Relaxed structures: Zr3TiN4

In Zr3TiN4, every Ti atom was replaced by V, Nb or Hf. Each began in the structure of Zr3TiN4, and the atoms and the lattice relaxed within its symmetry.

Zr3TiN4 (Pmm2), relaxed in r2SCAN (our DFT code):
{"group": "Pmm2", "cell": {"a": 3.132, "b": 5.405, "c": 5.415}, "sites": [["N", "2g", 0, 0.2457, 0.9934], ["N", "2h", 0.5, 0.2431, 0.5064], ["Ti", "1a", 0, 0, 0.6659], ["Zr", "1b", 0, 0.5, 0.3354], ["Zr", "1c", 0.5, 0, 0.167], ["Zr", "1d", 0.5, 0.5, 0.8323]]}

Zr3TiN4 (Pmm2), relaxed in PBEsol (our DFT code):
{"group": "Pmm2", "cell": {"a": 3.11, "b": 5.358, "c": 5.378}, "sites": [["N", "2g", 0, 0.2457, 0.9933], ["N", "2h", 0.5, 0.2425, 0.5063], ["Ti", "1a", 0, 0, 0.6667], ["Zr", "1b", 0, 0.5, 0.3356], ["Zr", "1c", 0.5, 0, 0.1665], ["Zr", "1d", 0.5, 0.5, 0.8319]]}

Zr3TiN4 (Pmm2), relaxed in AM05 (VASP):
{"group": "Pmm2", "cell": {"a": 3.11, "b": 5.353, "c": 5.377}, "sites": [["N", "2g", 0, 0.2459, 0.9936], ["N", "2h", 0.5, 0.2427, 0.5061], ["Ti", "1a", 0, 0, 0.6666], ["Zr", "1b", 0, 0.5, 0.3357], ["Zr", "1c", 0.5, 0, 0.1664], ["Zr", "1d", 0.5, 0.5, 0.8319]]}

Zr3TiN4 (Pmm2), relaxed in r2SCAN+D3(BJ)-ATM (our DFT code):
{"group": "Pmm2", "cell": {"a": 3.124, "b": 5.393, "c": 5.402}, "sites": [["N", "2g", 0, 0.2457, 0.9933], ["N", "2h", 0.5, 0.243, 0.5064], ["Ti", "1a", 0, 0, 0.6659], ["Zr", "1b", 0, 0.5, 0.3354], ["Zr", "1c", 0.5, 0, 0.167], ["Zr", "1d", 0.5, 0.5, 0.8323]]}

Zr3VN4 (Pmm2), relaxed in PBEsol (our DFT code):
{"group": "Pmm2", "cell": {"a": 3.073, "b": 5.381, "c": 5.304}, "sites": [["N", "2g", 0, 0.2435, 0.9906], ["N", "2h", 0.5, 0.2387, 0.5094], ["V", "1a", 0, 0, 0.6662], ["Zr", "1b", 0, 0.5, 0.336], ["Zr", "1c", 0.5, 0, 0.1658], ["Zr", "1d", 0.5, 0.5, 0.8319]]}

Zr3VN4 (Pmm2), relaxed in AM05 (VASP):
{"group": "Pmm2", "cell": {"a": 3.072, "b": 5.377, "c": 5.302}, "sites": [["N", "2g", 0, 0.2436, 0.9909], ["N", "2h", 0.5, 0.2389, 0.5093], ["V", "1a", 0, 0, 0.666], ["Zr", "1b", 0, 0.5, 0.336], ["Zr", "1c", 0.5, 0, 0.1658], ["Zr", "1d", 0.5, 0.5, 0.8319]]}

Zr3VN4 (Pmm2), relaxed in r2SCAN+D3(BJ)-ATM (our DFT code):
{"group": "Pmm2", "cell": {"a": 3.087, "b": 5.42, "c": 5.33}, "sites": [["N", "2g", 0, 0.2441, 0.9919], ["N", "2h", 0.5, 0.2401, 0.5087], ["V", "1a", 0, 0, 0.6645], ["Zr", "1b", 0, 0.5, 0.3357], ["Zr", "1c", 0.5, 0, 0.1663], ["Zr", "1d", 0.5, 0.5, 0.8324]]}

Zr3NbN4 (Pmm2), relaxed in r2SCAN (our DFT code):
{"group": "Pmm2", "cell": {"a": 3.13, "b": 5.498, "c": 5.427}, "sites": [["N", "2g", 0, 0.247, 0.9953], ["N", "2h", 0.5, 0.2449, 0.505], ["Nb", "1a", 0, 0, 0.6673], ["Zr", "1b", 0, 0.5, 0.3328], ["Zr", "1c", 0.5, 0, 0.1662], ["Zr", "1d", 0.5, 0.5, 0.8332]]}

Zr3NbN4 (Pmm2), relaxed in PBEsol (our DFT code):
{"group": "Pmm2", "cell": {"a": 3.109, "b": 5.448, "c": 5.391}, "sites": [["N", "2g", 0, 0.2468, 0.9951], ["N", "2h", 0.5, 0.2442, 0.5051], ["Nb", "1a", 0, 0, 0.6677], ["Zr", "1b", 0, 0.5, 0.3332], ["Zr", "1c", 0.5, 0, 0.166], ["Zr", "1d", 0.5, 0.5, 0.8329]]}

Zr3NbN4 (Pmm2), relaxed in AM05 (VASP):
{"group": "Pmm2", "cell": {"a": 3.111, "b": 5.449, "c": 5.395}, "sites": [["N", "2g", 0, 0.2475, 0.9966], ["N", "2h", 0.5, 0.2455, 0.5037], ["Nb", "1a", 0, 0, 0.6674], ["Zr", "1b", 0, 0.5, 0.3332], ["Zr", "1c", 0.5, 0, 0.1661], ["Zr", "1d", 0.5, 0.5, 0.8327]]}

Zr3NbN4 (Pmm2), relaxed in r2SCAN+D3(BJ)-ATM (our DFT code):
{"group": "Pmm2", "cell": {"a": 3.123, "b": 5.487, "c": 5.416}, "sites": [["N", "2g", 0, 0.2471, 0.9953], ["N", "2h", 0.5, 0.2449, 0.505], ["Nb", "1a", 0, 0, 0.6673], ["Zr", "1b", 0, 0.5, 0.3328], ["Zr", "1c", 0.5, 0, 0.1662], ["Zr", "1d", 0.5, 0.5, 0.8332]]}

Zr3HfN4 (Pmm2), relaxed in PBEsol (our DFT code):
{"group": "Pmm2", "cell": {"a": 3.154, "b": 5.428, "c": 5.464}, "sites": [["Hf", "1a", 0, 0, 0.6669], ["N", "2g", 0, 0.2488, 0.9973], ["N", "2h", 0.5, 0.248, 0.5026], ["Zr", "1b", 0, 0.5, 0.3332], ["Zr", "1c", 0.5, 0, 0.1665], ["Zr", "1d", 0.5, 0.5, 0.8335]]}

Zr3HfN4 (Pmm2), relaxed in AM05 (VASP):
{"group": "Pmm2", "cell": {"a": 3.15, "b": 5.419, "c": 5.457}, "sites": [["Hf", "1a", 0, 0, 0.6668], ["N", "2g", 0, 0.2484, 0.9966], ["N", "2h", 0.5, 0.2475, 0.5033], ["Zr", "1b", 0, 0.5, 0.3332], ["Zr", "1c", 0.5, 0, 0.1665], ["Zr", "1d", 0.5, 0.5, 0.8335]]}

Zr3HfN4 (Pmm2), relaxed in r2SCAN+D3(BJ)-ATM (our DFT code):
{"group": "Pmm2", "cell": {"a": 3.168, "b": 5.461, "c": 5.489}, "sites": [["Hf", "1a", 0, 0, 0.6667], ["N", "2g", 0, 0.2484, 0.9967], ["N", "2h", 0.5, 0.2476, 0.5032], ["Zr", "1b", 0, 0.5, 0.3331], ["Zr", "1c", 0.5, 0, 0.1667], ["Zr", "1d", 0.5, 0.5, 0.8337]]}

Zr3VN4 (Pmm2), held on the lattice of Zr3TiN4, relaxed in r2SCAN (our DFT code):
{"group": "Pmm2", "cell": {"a": 3.132, "b": 5.405, "c": 5.415}, "sites": [["N", "2g", 0, 0.2444, 0.9922], ["N", "2h", 0.5, 0.2411, 0.5084], ["V", "1a", 0, 0, 0.6643], ["Zr", "1b", 0, 0.5, 0.3357], ["Zr", "1c", 0.5, 0, 0.1664], ["Zr", "1d", 0.5, 0.5, 0.8323]]}

Zr3VN4 (Pmm2), held on the lattice of Zr3TiN4, relaxed in PBEsol (our DFT code):
{"group": "Pmm2", "cell": {"a": 3.11, "b": 5.358, "c": 5.378}, "sites": [["N", "2g", 0, 0.2437, 0.9908], ["N", "2h", 0.5, 0.2395, 0.5093], ["V", "1a", 0, 0, 0.6662], ["Zr", "1b", 0, 0.5, 0.3362], ["Zr", "1c", 0.5, 0, 0.1658], ["Zr", "1d", 0.5, 0.5, 0.8317]]}

Zr3VN4 (Pmm2), held on the lattice of Zr3TiN4, relaxed in AM05 (VASP):
{"group": "Pmm2", "cell": {"a": 3.11, "b": 5.353, "c": 5.377}, "sites": [["N", "2g", 0, 0.2438, 0.991], ["N", "2h", 0.5, 0.2397, 0.5091], ["V", "1a", 0, 0, 0.6661], ["Zr", "1b", 0, 0.5, 0.3362], ["Zr", "1c", 0.5, 0, 0.1658], ["Zr", "1d", 0.5, 0.5, 0.8317]]}

Zr3VN4 (Pmm2), held on the lattice of Zr3TiN4, relaxed in r2SCAN+D3(BJ)-ATM (our DFT code):
{"group": "Pmm2", "cell": {"a": 3.125, "b": 5.393, "c": 5.402}, "sites": [["N", "2g", 0, 0.2443, 0.992], ["N", "2h", 0.5, 0.2409, 0.5086], ["V", "1a", 0, 0, 0.6644], ["Zr", "1b", 0, 0.5, 0.3358], ["Zr", "1c", 0.5, 0, 0.1664], ["Zr", "1d", 0.5, 0.5, 0.8323]]}
